Relaxed structures: TiMoAl4

One point defect at a time was put into strained TiMoAl4: Al vacancy (site 2 of 4); Ti vacancy. The perfect cell has 36 atoms. Its lattice was held, and the atoms relaxed.

TiMoAl4 (Amm2), under -1% of biaxial strain in the (010) plane (on the ordered crystal's own axes), relaxed in PBEsol (GPAW):
{"group": "Amm2", "cell": {"a": 3.913, "b": 3.891, "c": 11.877}, "sites": [["Al", "2a", 0, 0, 0.499], ["Al", "2b", 0.5, 0, 0.3259], ["Al", "2b", 0.5, 0, 0.6736], ["Al", "2b", 0.5, 0, 0.9985], ["Mo", "2a", 0, 0, 0.8474], ["Ti", "2a", 0, 0, 0.1556]]}

A neutral Al vacancy (site 2 of 4) in TiMoAl4 (Amm2), under -1% of biaxial strain in the (010) plane (on the ordered crystal's own axes), 36-atom cell, relaxed in PBEsol (GPAW):
{"group": "Imm2", "cell": {"a": 7.825, "b": 11.674, "c": 11.877}, "sites": [["Al", "2a", 0, 0, 0.2492], ["Al", "2a", 0, 0, 0.5806], ["Al", "2a", 0, 0, 0.9214], ["Al", "2b", 0, 0.5, 0.0819], ["Al", "2b", 0, 0.5, 0.4233], ["Al", "4c", 0.247, 0.5, 0.2587], ["Al", "4d", 0, 0.1635, 0.4245], ["Al", "4d", 0, 0.1669, 0.7508], ["Al", "4d", 0, 0.1683, 0.0748], ["Al", "4d", 0, 0.3271, 0.2547], ["Al", "4d", 0, 0.3352, 0.5738], ["Al", "4d", 0, 0.3429, 0.9228], ["Al", "8e", 0.2374, 0.3429, 0.7478], ["Mo", "4c", 0.2485, 0, 0.4064], ["Mo", "8e", 0.2447, 0.1801, 0.902], ["Ti", "4c", 0.2475, 0, 0.0847], ["Ti", "8e", 0.2493, 0.3331, 0.0975]]}

A neutral Ti vacancy in TiMoAl4 (Amm2), under -1% of biaxial strain in the (010) plane (on the ordered crystal's own axes), 36-atom cell, relaxed in PBEsol (GPAW):
{"group": "Imm2", "cell": {"a": 7.825, "b": 11.674, "c": 11.877}, "sites": [["Al", "2a", 0, 0, 0.5083], ["Al", "2b", 0, 0.5, 0.0056], ["Al", "4c", 0.2335, 0, 0.6778], ["Al", "4c", 0.2439, 0, 0.9946], ["Al", "4c", 0.2479, 0, 0.3295], ["Al", "4d", 0, 0.1652, 0.9975], ["Al", "4d", 0, 0.338, 0.4963], ["Al", "8e", 0.2418, 0.167, 0.827], ["Al", "8e", 0.2468, 0.1633, 0.1739], ["Al", "8e", 0.2493, 0.3322, 0.0022], ["Mo", "2a", 0, 0, 0.1519], ["Mo", "2b", 0, 0.5, 0.6522], ["Mo", "4d", 0, 0.1833, 0.65], ["Mo", "4d", 0, 0.3344, 0.1563], ["Ti", "2b", 0, 0.5, 0.34], ["Ti", "4d", 0, 0.1661, 0.3453], ["Ti", "4d", 0, 0.3373, 0.8453]]}
